Relaxed structures: WRuGe2

One point defect at a time was put into WRuGe2: W-on-Ge antisite; Ru vacancy; W-on-Ru antisite. The perfect cell has 32 atoms. Its lattice was held, and the atoms relaxed.

WRuGe2 (Fm-3m), relaxed in r2SCAN:
{"group": "Fm-3m", "cell": {"a": 6.133}, "sites": [["Ge", "8c", 0.25, 0.25, 0.25], ["Ru", "4b", 0, 0, 0.5], ["W", "4a", 0, 0, 0]]}

WRuGe2 (Fm-3m), relaxed in r2SCAN+SOC:
{"group": "Fm-3m", "cell": {"a": 6.135}, "sites": [["Ge", "8c", 0.25, 0.25, 0.25], ["Ru", "4b", 0, 0, 0.5], ["W", "4a", 0, 0, 0]]}

A neutral W-on-Ge antisite in WRuGe2 (Fm-3m), 32-atom cell, relaxed in r2SCAN:
{"group": "F-43m", "cell": {"a": 12.265}, "sites": [["Ge", "4b", 0, 0, 0.5], ["Ge", "4c", 0.25, 0.25, 0.25], ["Ge", "4d", 0.25, 0.25, 0.75], ["Ge", "24f", 0, 0, 0.245], ["Ge", "24g", 0.0022, 0.25, 0.75], ["Ru", "16e", 0.1249, 0.1249, 0.3751], ["Ru", "16e", 0.1267, 0.1267, 0.8733], ["W", "4a", 0, 0, 0], ["W", "16e", 0.1246, 0.1246, 0.6246], ["W", "16e", 0.1274, 0.1274, 0.1274]]}

A neutral W-on-Ge antisite in WRuGe2 (Fm-3m), 32-atom cell, relaxed in PBEsol:
{"group": "F-43m", "cell": {"a": 12.223}, "sites": [["Ge", "4b", 0, 0, 0.5], ["Ge", "4c", 0.25, 0.25, 0.25], ["Ge", "4d", 0.25, 0.25, 0.75], ["Ge", "24f", 0, 0, 0.2458], ["Ge", "24g", 0.0018, 0.25, 0.75], ["Ru", "16e", 0.1248, 0.1248, 0.3752], ["Ru", "16e", 0.1266, 0.1266, 0.8734], ["W", "4a", 0, 0, 0], ["W", "16e", 0.1248, 0.1248, 0.6248], ["W", "16e", 0.1273, 0.1273, 0.1273]]}

A neutral W-on-Ge antisite in WRuGe2 (Fm-3m), 32-atom cell, relaxed in r2SCAN+SOC:
{"group": "F-43m", "cell": {"a": 12.269}, "sites": [["Ge", "4b", 0, 0, 0.5], ["Ge", "4c", 0.25, 0.25, 0.25], ["Ge", "4d", 0.25, 0.25, 0.75], ["Ge", "24f", 0, 0, 0.2454], ["Ge", "24g", 0.0024, 0.25, 0.75], ["Ru", "16e", 0.1255, 0.1255, 0.3745], ["Ru", "16e", 0.1263, 0.1263, 0.8737], ["W", "4a", 0, 0, 0], ["W", "16e", 0.1246, 0.1246, 0.6246], ["W", "16e", 0.1274, 0.1274, 0.1274]]}

A neutral Ru vacancy in WRuGe2 (Fm-3m), 32-atom cell, relaxed in r2SCAN:
{"group": "Fm-3m", "cell": {"a": 12.265}, "sites": [["Ge", "32f", 0.123, 0.123, 0.123], ["Ge", "32f", 0.1291, 0.1291, 0.3709], ["Ru", "4a", 0, 0, 0], ["Ru", "24d", 0, 0.25, 0.25], ["W", "8c", 0.25, 0.25, 0.25], ["W", "24e", 0, 0, 0.2553]]}

A neutral Ru vacancy in WRuGe2 (Fm-3m), 32-atom cell, relaxed in PBEsol:
{"group": "Fm-3m", "cell": {"a": 12.223}, "sites": [["Ge", "32f", 0.1238, 0.1238, 0.1238], ["Ge", "32f", 0.1276, 0.1276, 0.3724], ["Ru", "4a", 0, 0, 0], ["Ru", "24d", 0, 0.25, 0.25], ["W", "8c", 0.25, 0.25, 0.25], ["W", "24e", 0, 0, 0.2531]]}

A neutral Ru vacancy in WRuGe2 (Fm-3m), 32-atom cell, relaxed in r2SCAN+SOC:
{"group": "Fm-3m", "cell": {"a": 12.269}, "sites": [["Ge", "32f", 0.1232, 0.1232, 0.1232], ["Ge", "32f", 0.129, 0.129, 0.371], ["Ru", "4a", 0, 0, 0], ["Ru", "24d", 0, 0.25, 0.25], ["W", "8c", 0.25, 0.25, 0.25], ["W", "24e", 0, 0, 0.2552]]}

A neutral W-on-Ru antisite in WRuGe2 (Fm-3m), 32-atom cell, relaxed in r2SCAN:
{"group": "R3m", "cell": {"a": 8.673, "c": 21.244}, "sites": [["Ge", "3a", 0, 0, 0.13], ["Ge", "3a", 0, 0, 0.3832], ["Ge", "3a", 0, 0, 0.6261], ["Ge", "3a", 0, 0, 0.8784], ["Ge", "9b", 0.0042, 0.5021, 0.3765], ["Ge", "9b", 0.0181, 0.509, 0.6252], ["Ge", "9b", 0.1668, 0.3336, 0.4578], ["Ge", "9b", 0.1674, 0.3349, 0.2048], ["Ru", "3a", 0, 0, 0.7423], ["Ru", "9b", 0.0034, 0.5017, 0.2562], ["Ru", "9b", 0.1716, 0.3431, 0.0839], ["W", "3a", 0, 0, 0.0081], ["W", "3a", 0, 0, 0.2588], ["W", "3a", 0, 0, 0.5048], ["W", "9b", 0.0073, 0.5037, 0.4994], ["W", "9b", 0.0191, 0.5095, 0.9948]]}

A neutral W-on-Ru antisite in WRuGe2 (Fm-3m), 32-atom cell, relaxed in PBEsol:
{"group": "R3m", "cell": {"a": 8.643, "c": 21.172}, "sites": [["Ge", "3a", 0, 0, 0.1278], ["Ge", "3a", 0, 0, 0.3818], ["Ge", "3a", 0, 0, 0.6263], ["Ge", "3a", 0, 0, 0.8769], ["Ge", "9b", 0.0029, 0.5014, 0.3763], ["Ge", "9b", 0.0133, 0.5066, 0.6254], ["Ge", "9b", 0.1672, 0.3343, 0.4586], ["Ge", "9b", 0.1676, 0.3353, 0.2062], ["Ru", "3a", 0, 0, 0.7443], ["Ru", "9b", 0.0019, 0.501, 0.2544], ["Ru", "9b", 0.1702, 0.3404, 0.0837], ["W", "3a", 0, 0, 0.0053], ["W", "3a", 0, 0, 0.2573], ["W", "3a", 0, 0, 0.5039], ["W", "9b", 0.0033, 0.5016, 0.5], ["W", "9b", 0.0133, 0.5066, 0.9968]]}

A neutral W-on-Ru antisite in WRuGe2 (Fm-3m), 32-atom cell, relaxed in r2SCAN+SOC:
{"group": "R3m", "cell": {"a": 8.676, "c": 21.251}, "sites": [["Ge", "3a", 0, 0, 0.1294], ["Ge", "3a", 0, 0, 0.3832], ["Ge", "3a", 0, 0, 0.6261], ["Ge", "3a", 0, 0, 0.8782], ["Ge", "9b", 0.0039, 0.5019, 0.3767], ["Ge", "9b", 0.0179, 0.5089, 0.6251], ["Ge", "9b", 0.1669, 0.3339, 0.4578], ["Ge", "9b", 0.1677, 0.3354, 0.2048], ["Ru", "3a", 0, 0, 0.7427], ["Ru", "9b", 0.0046, 0.5023, 0.2564], ["Ru", "9b", 0.1711, 0.3423, 0.0838], ["W", "3a", 0, 0, 0.0075], ["W", "3a", 0, 0, 0.2585], ["W", "3a", 0, 0, 0.5045], ["W", "9b", 0.0065, 0.5033, 0.4996], ["W", "9b", 0.0188, 0.5094, 0.9949]]}
